Relaxed structures: Cs2TlTiCl6

In Cs2TlTiCl6, one Ti atom in 4 was replaced by Zr, Ru or Pt. All runs used one cell of 40 atoms, in which the atoms and the lattice relaxed.

Cs2TlTiCl6 (Fm-3m), spin-polarized, relaxed in r2SCAN:
{"group": "Fm-3m", "cell": {"a": 10.924}, "sites": [["Cl", "24e", 0, 0, 0.2781], ["Cs", "8c", 0.25, 0.25, 0.25], ["Ti", "4b", 0, 0, 0.5], ["Tl", "4a", 0, 0, 0]]}

Cs2TlTiCl6 (Fm-3m), spin-polarized, relaxed in PBEsol:
{"group": "Fm-3m", "cell": {"a": 10.784}, "sites": [["Cl", "24e", 0, 0, 0.2774], ["Cs", "8c", 0.25, 0.25, 0.25], ["Ti", "4b", 0, 0, 0.5], ["Tl", "4a", 0, 0, 0]]}

Zr substituting for Ti in Cs2TlTiCl6 (Fm-3m), 1 in 4, spin-polarized, relaxed in r2SCAN:
{"group": "Pm-3m", "cell": {"a": 11.029}, "sites": [["Cl", "6e", 0, 0, 0.275], ["Cl", "6f", 0.2767, 0.5, 0.5], ["Cl", "12h", 0, 0.2228, 0.5], ["Cs", "8g", 0.2349, 0.2349, 0.2349], ["Ti", "3d", 0, 0, 0.5], ["Tl", "1a", 0, 0, 0], ["Tl", "3c", 0, 0.5, 0.5], ["Zr", "1b", 0.5, 0.5, 0.5]]}

Zr substituting for Ti in Cs2TlTiCl6 (Fm-3m), 1 in 4, spin-polarized, relaxed in PBEsol:
{"group": "Pm-3m", "cell": {"a": 10.882}, "sites": [["Cl", "6e", 0, 0, 0.2753], ["Cl", "6f", 0.2743, 0.5, 0.5], ["Cl", "12h", 0, 0.2226, 0.5], ["Cs", "8g", 0.2357, 0.2357, 0.2357], ["Ti", "3d", 0, 0, 0.5], ["Tl", "1a", 0, 0, 0], ["Tl", "3c", 0, 0.5, 0.5], ["Zr", "1b", 0.5, 0.5, 0.5]]}

Ru substituting for Ti in Cs2TlTiCl6 (Fm-3m), 1 in 4, spin-polarized, relaxed in r2SCAN:
{"group": "Pm-3m", "cell": {"a": 10.89}, "sites": [["Cl", "6e", 0, 0, 0.2802], ["Cl", "6f", 0.2795, 0.5, 0.5], ["Cl", "12h", 0, 0.2224, 0.5], ["Cs", "8g", 0.2597, 0.2597, 0.2597], ["Ru", "1b", 0.5, 0.5, 0.5], ["Ti", "3d", 0, 0, 0.5], ["Tl", "1a", 0, 0, 0], ["Tl", "3c", 0, 0.5, 0.5]]}

Ru substituting for Ti in Cs2TlTiCl6 (Fm-3m), 1 in 4, spin-polarized, relaxed in PBEsol:
{"group": "Pm-3m", "cell": {"a": 10.745}, "sites": [["Cl", "6e", 0, 0, 0.2798], ["Cl", "6f", 0.2788, 0.5, 0.5], ["Cl", "12h", 0, 0.2223, 0.5], ["Cs", "8g", 0.2633, 0.2633, 0.2633], ["Ru", "1b", 0.5, 0.5, 0.5], ["Ti", "3d", 0, 0, 0.5], ["Tl", "1a", 0, 0, 0], ["Tl", "3c", 0, 0.5, 0.5]]}

Pt substituting for Ti in Cs2TlTiCl6 (Fm-3m), 1 in 4, spin-polarized, relaxed in r2SCAN (doubtful: the cell's symmetry or starting geometry may have kept it from a lower structure):
{"group": "Pm-3m", "cell": {"a": 10.889}, "sites": [["Cl", "6e", 0, 0, 0.2793], ["Cl", "6f", 0.276, 0.5, 0.5], ["Cl", "12h", 0, 0.2236, 0.5], ["Cs", "8g", 0.2553, 0.2553, 0.2553], ["Pt", "1b", 0.5, 0.5, 0.5], ["Ti", "3d", 0, 0, 0.5], ["Tl", "1a", 0, 0, 0], ["Tl", "3c", 0, 0.5, 0.5]]}

Pt substituting for Ti in Cs2TlTiCl6 (Fm-3m), 1 in 4, spin-polarized, relaxed in PBEsol (doubtful):
{"group": "Pm-3m", "cell": {"a": 10.744}, "sites": [["Cl", "6e", 0, 0, 0.2788], ["Cl", "6f", 0.2715, 0.5, 0.5], ["Cl", "12h", 0, 0.2218, 0.5], ["Cs", "8g", 0.2591, 0.2591, 0.2591], ["Pt", "1b", 0.5, 0.5, 0.5], ["Ti", "3d", 0, 0, 0.5], ["Tl", "1a", 0, 0, 0], ["Tl", "3c", 0, 0.5, 0.5]]}
